LiV4Fe3O12 (R-3)

The starting structure is that of NaV4Mn3O12 (R-3), with Mn replaced by Fe, and Na replaced by Li.

Method
VASP relaxed the atoms and the lattice in PBE+U, with PBE PAW potentials (Li_sv, O, V_pv, Fe_pv), a 520 eV cutoff, Gaussian smearing of 0.05 eV, U = 3.25 eV on V d, U = 5.3 eV on Fe d and 4×4×4 k-points along the computed cell's own vectors. r2SCAN was run once at that geometry, with no U, from the same starting spins. The spins are collinear and spin–orbit coupling is left out, so no moment has an orbital part. An atom's moment is the part within a sphere round it, so the atoms' moments needn't add up to the cell's. In a test, such moments on V to Ni lay typically 0.2 to 0.4 μB from measured ordered moments. In a test, a search of spin orders like the one below ended with antiparallel spins for three in four known antiferromagnets, and with parallel ones for seven in eight ferromagnets.

Computing times, on virtual CPUs of a shared Intel Xeon server
Method | k-points | Work | Runs | Total CPU time
PBE+U (VASP) | 4×4×4 | 1 cell of 20 atoms, relaxed | 9 | 3.8 h
r2SCAN (VASP) | 4×4×4 | 1 cell of 20 atoms, fixed geometry | 1 | 47 min
A total includes any relaxation, mostly from another method's geometry, and further runs for band edges, spin states, other properties or references, whose cells and meshes can differ.

The PBE+U formation energy is against the pure elements, each relaxed by the same method but with no U on V or Fe. It includes the fitted corrections of Wang et al. (2021) that the Materials Project uses: −0.687 eV for each O, −1.700 eV for each V and −2.256 eV for each Fe. In a test on known compounds, such values lay typically 0.05 eV per atom from measured enthalpies, and over 0.18 in one case of ten. It doesn't show whether the crystal is stable against other compounds.

Structure
The crystal is trigonal (R-3). Its 20-atom cell in JSON:
{"lattice_angstrom": [[5.2404, 3.0255, 2.1714], [-5.2404, 3.0255, 2.1714], [0.0, -6.0511, 2.1714]], "species": ["Li", "O", "O", "O", "O", "O", "O", "O", "O", "O", "O", "O", "O", "V", "V", "V", "V", "Fe", "Fe", "Fe"], "fractional": [[0.0, 0.0, 0.0], [0.3085, 0.4952, 0.1991], [0.3066, 0.1061, 0.8145], [0.6934, 0.8939, 0.1855], [0.6915, 0.5048, 0.8009], [0.1991, 0.3085, 0.4952], [0.8145, 0.3066, 0.1061], [0.1855, 0.6934, 0.8939], [0.8009, 0.6915, 0.5048], [0.4952, 0.1991, 0.3085], [0.1061, 0.8145, 0.3066], [0.8939, 0.1855, 0.6934], [0.5048, 0.8009, 0.6915], [0.5, 0.5, 0.5], [0.0, 0.5, 0.0], [0.5, 0.0, 0.0], [0.0, 0.0, 0.5], [0.5, 0.5, 0.0], [0.0, 0.5, 0.5], [0.5, 0.0, 0.5]]}

Spin moments in μB, in the same order of atoms:
PBE+U: 0.00 0.00 −0.03 −0.03 0.00 0.00 −0.03 −0.03 0.00 0.00 −0.03 −0.03 0.00 0.35 1.10 1.10 1.10 3.70 3.70 3.70
r2SCAN: 0.00 0.02 −0.01 −0.01 0.02 0.02 −0.01 −0.01 0.02 0.02 −0.01 −0.01 0.02 0.55 1.08 1.08 1.08 3.57 3.57 3.57

Results
Property | Method and value
Net spin moment of the 20-atom cell | PBE+U gives 15.00 μB, r2SCAN gives 15.10 μB
Formation energy | PBE+U gives −2.118 eV/atom
Volume | PBE+U gives 10.33 Å³ per atom

In PBE+U the state given has parallel spins, and a gap at the computed k-points. Its spins started with sizes of 3 μB on V and 5 μB on Fe. The crystal was first relaxed from a start with parallel spins, and two other patterns of signs were then tried at that geometry. The first state is the one given. The nearest other had antiparallel spins that don't cancel, with a net moment of 9.00 μB for this cell, and lay 9 meV per atom of Fe or V above it. So small a difference leaves the true order open. The relaxation kept the symmetry of the atoms and their starting spins. Any distortions of under 0.02 Å were then averaged out.